Relaxed structures: TaPd2

In TaPd2, every Pd atom was replaced by Cu, Zn or Pt. Each began in the structure of TaPd2, and the atoms and the lattice relaxed within its symmetry.

TaPd2 (Immm), relaxed in rVV10 (VASP):
{"group": "Immm", "cell": {"a": 2.924, "b": 3.903, "c": 8.571}, "sites": [["Pd", "4i", 0, 0, 0.335], ["Ta", "2a", 0, 0, 0]]}

TaPd2 (Immm), relaxed in TM (VASP):
{"group": "Immm", "cell": {"a": 2.854, "b": 3.852, "c": 8.408}, "sites": [["Pd", "4i", 0, 0, 0.3344], ["Ta", "2a", 0, 0, 0]]}

TaCu2 (Immm), relaxed in rVV10 (VASP):
{"group": "Immm", "cell": {"a": 2.716, "b": 3.987, "c": 7.989}, "sites": [["Cu", "4i", 0, 0, 0.3308], ["Ta", "2a", 0, 0, 0]]}

TaCu2 (Immm), relaxed in r2SCAN+SOC (our DFT code):
{"group": "Immm", "cell": {"a": 2.666, "b": 3.93, "c": 7.84}, "sites": [["Cu", "4i", 0, 0, 0.3303], ["Ta", "2a", 0, 0, 0]]}

TaZn2 (I4/mmm), relaxed in PBEsol (our DFT code):
{"group": "I4/mmm", "cell": {"a": 2.846, "c": 10.98}, "sites": [["Ta", "2a", 0, 0, 0], ["Zn", "4e", 0, 0, 0.3249]]}

TaZn2 (I4/mmm), relaxed in rVV10 (VASP):
{"group": "I4/mmm", "cell": {"a": 2.906, "c": 11.244}, "sites": [["Ta", "2a", 0, 0, 0], ["Zn", "4e", 0, 0, 0.326]]}

TaZn2 (I4/mmm), relaxed in r2SCAN+SOC (our DFT code):
{"group": "I4/mmm", "cell": {"a": 2.864, "c": 10.999}, "sites": [["Ta", "2a", 0, 0, 0], ["Zn", "4e", 0, 0, 0.3244]]}

TaZn2 (I4/mmm), relaxed in HSE06 (our DFT code):
{"group": "I4/mmm", "cell": {"a": 2.865, "c": 11.252}, "sites": [["Ta", "2a", 0, 0, 0], ["Zn", "4e", 0, 0, 0.3264]]}

TaPt2 (Immm), relaxed in rVV10 (VASP):
{"group": "Immm", "cell": {"a": 2.898, "b": 3.971, "c": 8.685}, "sites": [["Pt", "4i", 0, 0, 0.3369], ["Ta", "2a", 0, 0, 0]]}

TaPt2 (Immm), relaxed in TM (VASP):
{"group": "Immm", "cell": {"a": 2.819, "b": 3.921, "c": 8.481}, "sites": [["Pt", "4i", 0, 0, 0.3359], ["Ta", "2a", 0, 0, 0]]}

TaPt2 (Immm), relaxed in HSE06 (our DFT code):
{"group": "Immm", "cell": {"a": 2.825, "b": 3.912, "c": 8.517}, "sites": [["Pt", "4i", 0, 0, 0.3366], ["Ta", "2a", 0, 0, 0]]}

TaZn2 (Immm), held on the lattice of TaPd2, relaxed in r2SCAN (our DFT code):
{"group": "Immm", "cell": {"a": 2.876, "b": 3.839, "c": 8.443}, "sites": [["Ta", "2a", 0, 0, 0], ["Zn", "4i", 0, 0, 0.3264]]}

TaZn2 (Immm), held on the lattice of TaPd2, relaxed in PBEsol (our DFT code):
{"group": "Immm", "cell": {"a": 2.846, "b": 3.842, "c": 8.377}, "sites": [["Ta", "2a", 0, 0, 0], ["Zn", "4i", 0, 0, 0.3274]]}

TaZn2 (Immm), held on the lattice of TaPd2, relaxed in rVV10 (VASP):
{"group": "Immm", "cell": {"a": 2.924, "b": 3.903, "c": 8.571}, "sites": [["Ta", "2a", 0, 0, 0], ["Zn", "4i", 0, 0, 0.328]]}

TaZn2 (Immm), held on the lattice of TaPd2, relaxed in r2SCAN+SOC (our DFT code):
{"group": "Immm", "cell": {"a": 2.889, "b": 3.821, "c": 8.445}, "sites": [["Ta", "2a", 0, 0, 0], ["Zn", "4i", 0, 0, 0.3263]]}

TaZn2 (Immm), held on the lattice of TaPd2, relaxed in HSE06 (our DFT code):
{"group": "Immm", "cell": {"a": 2.931, "b": 3.759, "c": 8.449}, "sites": [["Ta", "2a", 0, 0, 0], ["Zn", "4i", 0, 0, 0.3264]]}
